Cd2HfZrN4 (Imma)

Cd2HfZrN4 was built from Mg2HfZrN4 (P2/m) by replacing Mg by Cd, then rearranging the Cd and Zr atoms into a pattern of space group Imma.

Structure relaxed by r2SCAN in our DFT code. Relaxed separately: PBEsol (our DFT code) and the machine-learned potential PET-OMAD-S.

Computing times, on virtual CPUs of a shared AMD EPYC server
Method | k-points | One run
r2SCAN (our DFT code) | 6×6×6 | 1.9 min on 1 CPU
r2SCAN (VASP) | 6×6×6 | not given
PBEsol (our DFT code) | 6×6×6 | 85 s on 1 CPU
TASK (VASP) | 6×6×6 | not given
r2SCAN+rVV10+SOC (our DFT code) | 6×6×6 | 2.1 min on 4 CPUs
HISS+SOC (our DFT code) | 6×6×6 | 13 min on 16 CPUs
HSE06 (our DFT code) | 6×6×6 | 87 s on 12 CPUs
PET-OMAD-S | n/a | under 1 s on 1 CPU
One run is the wall time to compute the 16-atom cell from scratch, at fixed geometry with those k-points, plus any analysis of its bands, orbitals and charges, which differs between methods.

A machine-learned potential finds that this structure, once disturbed, distorts and gains at least 20 meV per atom. The density of states is a broadened average over interpolated bands, and can be 20% or more from the value at the Fermi level itself.

The crystal is orthorhombic, Imma (No. 74), with a = 6.568 Å, b = 9.380 Å, c = 6.570 Å. Its sites are N 4e (0, 1/4, 0.523), 4e (0, 3/4, 0.026), 8g (1/4, 0.015, 3/4); Cd 4a (0, 0, 0), 4c (1/4, 1/4, 1/4); Zr 4b (0, 0, 1/2); Hf 4d (1/4, 1/4, 3/4).

Property | r2SCAN | PBEsol | PET-OMAD-S
Formation energy (eV/atom) | −0.821 | −0.716 | −0.772
Volume per atom (Å³) | 12.65 | 12.42 | 12.34
Bulk modulus (GPa) | n/a | 201 | 198
Density of states within 0.4 eV of E_F (states/eV per atom) | 0.09 | 0.12 | n/a
Shear modulus (GPa) | n/a | 85 | 85
Debye temperature from elasticity (K) | n/a | 437 | 437

It has no band gap in r2SCAN, and the states at the Fermi level are mainly N p and Zr d.

At 0 K, PBEsol finds it unstable, with imaginary vibration at the zone centre (down to 193i cm⁻¹). In r2SCAN another ordering, of space group P2/m, lies 112 meV/atom lower.